Relaxed structures: Sr2ZnPAs

In Sr2ZnPAs, every Zn atom was replaced by Cu or Hg. Each began in the structure of Sr2ZnPAs, and the atoms and the lattice relaxed within its symmetry.

Sr2ZnPAs (Cmc21), relaxed in mBEEF (VASP):
{"group": "Cmc2_1", "cell": {"a": 4.254, "b": 16.446, "c": 7.643}, "sites": [["As", "4a", 0, 0.4335, 0.3025], ["P", "4a", 0, 0.1643, 0.2301], ["Sr", "4a", 0, 0.0346, 0.504], ["Sr", "4a", 0, 0.2104, 0.848], ["Zn", "4a", 0, 0.3983, 0.6344]]}

Sr2ZnPAs (Cmc21), relaxed in BLYP (SIESTA):
{"group": "Cmc2_1", "cell": {"a": 4.342, "b": 16.622, "c": 7.8}, "sites": [["As", "4a", 0, 0.4351, 0.2047], ["P", "4a", 0, 0.167, 0.2714], ["Sr", "4a", 0, 0.0359, 0.0027], ["Sr", "4a", 0, 0.208, 0.6517], ["Zn", "4a", 0, 0.4034, 0.8505]]}

Sr2CuPAs (Cmc21), relaxed in r2SCAN (VASP):
{"group": "Cmc2_1", "cell": {"a": 4.108, "b": 16.912, "c": 7.619}, "sites": [["As", "4a", 0, 0.4143, 0.1929], ["Cu", "4a", 0, 0.3775, 0.8887], ["P", "4a", 0, 0.1503, 0.2743], ["Sr", "4a", 0, 0.0241, 0.9861], ["Sr", "4a", 0, 0.2256, 0.6391]]}

Sr2HgPAs (Cmc21), relaxed in r2SCAN (VASP):
{"group": "Cmc2_1", "cell": {"a": 4.397, "b": 16.655, "c": 7.659}, "sites": [["As", "4a", 0, 0.4333, 0.2152], ["Hg", "4a", 0, 0.4016, 0.8478], ["P", "4a", 0, 0.1745, 0.2581], ["Sr", "4a", 0, 0.0351, 0.009], ["Sr", "4a", 0, 0.2069, 0.6508]]}

Sr2HgPAs (Cmc21), relaxed in mBEEF (VASP):
{"group": "Cmc2_1", "cell": {"a": 4.397, "b": 16.659, "c": 7.696}, "sites": [["As", "4a", 0, 0.4345, 0.2124], ["Hg", "4a", 0, 0.4026, 0.8508], ["P", "4a", 0, 0.1741, 0.2598], ["Sr", "4a", 0, 0.036, 0.0099], ["Sr", "4a", 0, 0.2072, 0.6481]]}

Sr2HgPAs (Cmc21), relaxed in BLYP (SIESTA):
{"group": "Cmc2_1", "cell": {"a": 4.481, "b": 16.982, "c": 7.86}, "sites": [["As", "4a", 0, 0.4332, 0.2838], ["Hg", "4a", 0, 0.4024, 0.6502], ["P", "4a", 0, 0.1764, 0.2415], ["Sr", "4a", 0, 0.0379, 0.4886], ["Sr", "4a", 0, 0.2064, 0.8549]]}
